Relaxed structures: InGa3AsSb3

In InGa3AsSb3, every Sb atom was replaced by P or Bi. Each began in the structure of InGa3AsSb3, and the atoms and the lattice relaxed within its symmetry.

InGa3AsSb3 (Amm2), relaxed in r2SCAN (VASP):
{"group": "Amm2", "cell": {"a": 4.336, "b": 8.656, "c": 12.257}, "sites": [["As", "2b", 0.5, 0, 0.1339], ["Ga", "2a", 0, 0, 0.4998], ["Ga", "4e", 0.5, 0.2399, 0.2459], ["In", "2a", 0, 0, 0.0088], ["Sb", "2b", 0.5, 0, 0.6249], ["Sb", "4d", 0, 0.2417, 0.3705]]}

InGa3AsSb3 (Amm2), relaxed in BEEF-vdW (VASP):
{"group": "Amm2", "cell": {"a": 4.428, "b": 8.828, "c": 12.504}, "sites": [["As", "2b", 0.5, 0, 0.1337], ["Ga", "2a", 0, 0, 0.4999], ["Ga", "4e", 0.5, 0.2402, 0.2461], ["In", "2a", 0, 0, 0.0087], ["Sb", "2b", 0.5, 0, 0.6247], ["Sb", "4d", 0, 0.2417, 0.3705]]}

InGa3AsSb3 (Amm2), relaxed in AM05 (SIESTA):
{"group": "Amm2", "cell": {"a": 4.355, "b": 8.68, "c": 12.302}, "sites": [["As", "2b", 0.5, 0, 0.1336], ["Ga", "2a", 0, 0, 0.4998], ["Ga", "4e", 0.5, 0.2407, 0.246], ["In", "2a", 0, 0, 0.0088], ["Sb", "2b", 0.5, 0, 0.6247], ["Sb", "4d", 0, 0.2422, 0.3705]]}

InGa3AsP3 (Amm2), relaxed in r2SCAN (VASP):
{"group": "Amm2", "cell": {"a": 3.961, "b": 7.964, "c": 11.254}, "sites": [["As", "2b", 0.5, 0, 0.1361], ["Ga", "2a", 0, 0, 0.4998], ["Ga", "4e", 0.5, 0.2454, 0.752], ["In", "2a", 0, 0, 0.9945], ["P", "2b", 0.5, 0, 0.6254], ["P", "4d", 0, 0.2396, 0.3701]]}

InGa3AsP3 (Amm2), relaxed in PBEsol (VASP):
{"group": "Amm2", "cell": {"a": 3.953, "b": 7.943, "c": 11.215}, "sites": [["As", "2b", 0.5, 0, 0.1361], ["Ga", "2a", 0, 0, 0.5001], ["Ga", "4e", 0.5, 0.2449, 0.7522], ["In", "2a", 0, 0, 0.9941], ["P", "2b", 0.5, 0, 0.6254], ["P", "4d", 0, 0.2392, 0.37]]}

InGa3AsP3 (Amm2), relaxed in AM05 (SIESTA):
{"group": "Amm2", "cell": {"a": 3.98, "b": 7.994, "c": 11.29}, "sites": [["As", "2b", 0.5, 0, 0.1356], ["Ga", "2a", 0, 0, 0.5002], ["Ga", "4e", 0.5, 0.2452, 0.7521], ["In", "2a", 0, 0, 0.9942], ["P", "2b", 0.5, 0, 0.6254], ["P", "4d", 0, 0.2395, 0.3702]]}

InGa3AsBi3 (Amm2), relaxed in PBEsol (VASP):
{"group": "Amm2", "cell": {"a": 4.454, "b": 8.817, "c": 12.535}, "sites": [["As", "2b", 0.5, 0, 0.1322], ["Bi", "2b", 0.5, 0, 0.6256], ["Bi", "4d", 0, 0.2424, 0.37], ["Ga", "2a", 0, 0, 0.5011], ["Ga", "4e", 0.5, 0.2346, 0.2443], ["In", "2a", 0, 0, 0.0126]]}

InGa3AsBi3 (Amm2), relaxed in LDA (GPAW):
{"group": "Amm2", "cell": {"a": 4.397, "b": 8.724, "c": 12.381}, "sites": [["As", "2b", 0.5, 0, 0.132], ["Bi", "2b", 0.5, 0, 0.6254], ["Bi", "4d", 0, 0.2429, 0.3702], ["Ga", "2a", 0, 0, 0.5006], ["Ga", "4e", 0.5, 0.2361, 0.2445], ["In", "2a", 0, 0, 0.0125]]}

InGa3AsBi3 (Amm2), relaxed in BEEF-vdW (VASP):
{"group": "Amm2", "cell": {"a": 4.595, "b": 9.071, "c": 12.868}, "sites": [["As", "2b", 0.5, 0, 0.1316], ["Bi", "2b", 0.5, 0, 0.6253], ["Bi", "4d", 0, 0.242, 0.3697], ["Ga", "2a", 0, 0, 0.5017], ["Ga", "4e", 0.5, 0.2332, 0.2446], ["In", "2a", 0, 0, 0.0127]]}

InGa3AsBi3 (Amm2), relaxed in AM05 (SIESTA):
{"group": "Amm2", "cell": {"a": 4.479, "b": 8.919, "c": 12.624}, "sites": [["As", "2b", 0.5, 0, 0.1328], ["Bi", "2b", 0.5, 0, 0.6254], ["Bi", "4d", 0, 0.2428, 0.3706], ["Ga", "2a", 0, 0, 0.5001], ["Ga", "4e", 0.5, 0.2354, 0.2441], ["In", "2a", 0, 0, 0.0123]]}

InGa3AsBi3 (Amm2), held on the lattice of InGa3AsSb3, relaxed in r2SCAN (VASP):
{"group": "Amm2", "cell": {"a": 4.337, "b": 8.657, "c": 12.258}, "sites": [["As", "2b", 0.5, 0, 0.133], ["Bi", "2b", 0.5, 0, 0.6264], ["Bi", "4d", 0, 0.2428, 0.3703], ["Ga", "2a", 0, 0, 0.5004], ["Ga", "4e", 0.5, 0.2352, 0.2437], ["In", "2a", 0, 0, 0.0122]]}

InGa3AsBi3 (Amm2), held on the lattice of InGa3AsSb3, relaxed in PBEsol (VASP):
{"group": "Amm2", "cell": {"a": 4.327, "b": 8.623, "c": 12.216}, "sites": [["As", "2b", 0.5, 0, 0.1332], ["Bi", "2b", 0.5, 0, 0.6258], ["Bi", "4d", 0, 0.2437, 0.3702], ["Ga", "2a", 0, 0, 0.5], ["Ga", "4e", 0.5, 0.2359, 0.2438], ["In", "2a", 0, 0, 0.013]]}

InGa3AsBi3 (Amm2), held on the lattice of InGa3AsSb3, relaxed in AM05 (SIESTA):
{"group": "Amm2", "cell": {"a": 4.356, "b": 8.679, "c": 12.301}, "sites": [["As", "2b", 0.5, 0, 0.1328], ["Bi", "2b", 0.5, 0, 0.6261], ["Bi", "4d", 0, 0.2434, 0.3704], ["Ga", "2a", 0, 0, 0.5002], ["Ga", "4e", 0.5, 0.236, 0.2438], ["In", "2a", 0, 0, 0.0124]]}
